Computed properties of WMoSTeSe2 (Pm)

WMoSTeSe2 was derived from WMoSSe3 (Pmn21; itself made from WSe2 by substitution) by replacing 33.3% of the Se by Te in an ordered pattern.

The geometry is from PBE+D3(BJ) (VASP, 450 eV cutoff) under symmetry constraints. Single-point runs followed with the hybrid HSE06 (VASP). Values from the machine-learned potential PET-OMAD-S+D3(BJ) follow a separate relaxation.

Computing times, on virtual CPUs of a shared server
Method | k-points | One run
PBE+D3(BJ) (VASP) | 8×2×5 | 4 min on 2 CPUs
HSE06 (VASP) | 5×1×3 | 11 min on 4 CPUs
PET-OMAD-S+D3(BJ) | n/a | under 1 s on 1 CPU
One run is the wall time to compute the 12-atom cell from scratch, at fixed geometry with those k-points, plus any analysis of its bands, orbitals and charges, which differs between methods.

Spin-orbit coupling is left out of the properties listed below, though the crystal holds Te and W. The formation energy's elemental references include the S8 molecule.

Method | Band gap (eV) | Formation energy (eV/atom) | Volume per atom (Å³) | Bulk modulus (GPa)
PBE+D3(BJ) | 0.74 | −0.568 | 20.46 | n/a
HSE06 | 1.20 | n/a | n/a | n/a
PET-OMAD-S+D3(BJ) | n/a | −0.594 | 19.38 | 69

In PBE+D3(BJ) the gap is indirect; the valence edge is mainly Mo d and W d; the conduction edge is mainly Mo d and W d.

At 0 K, PET-OMAD-S+D3(BJ) finds no imaginary vibration in a supercell of 24 atoms.

data_WMoSTeSe2
_symmetry_space_group_name_H-M 'Pm'
_symmetry_Int_Tables_number 6
_cell_length_a 5.69
_cell_length_b 3.3
_cell_length_c 13.079
_cell_angle_alpha 90
_cell_angle_beta 90.68
_cell_angle_gamma 90
loop_
_atom_site_label
_atom_site_fract_x
_atom_site_fract_y
_atom_site_fract_z
S1 0.8446 0.5 0.1167
S2 0.3384 0 0.8896
Se1 0.1635 0.5 0.6292
Te1 0.8378 0.5 0.8573
Te2 0.153 0.5 0.3552
Se2 0.3445 0 0.1344
Se3 0.6614 0 0.6313
Se4 0.6566 0 0.373
Mo1 0.1781 0.5 0.0044
Mo2 0.6713 0 0.0045
W1 0.8224 0.5 0.5025
W2 0.3282 0 0.5017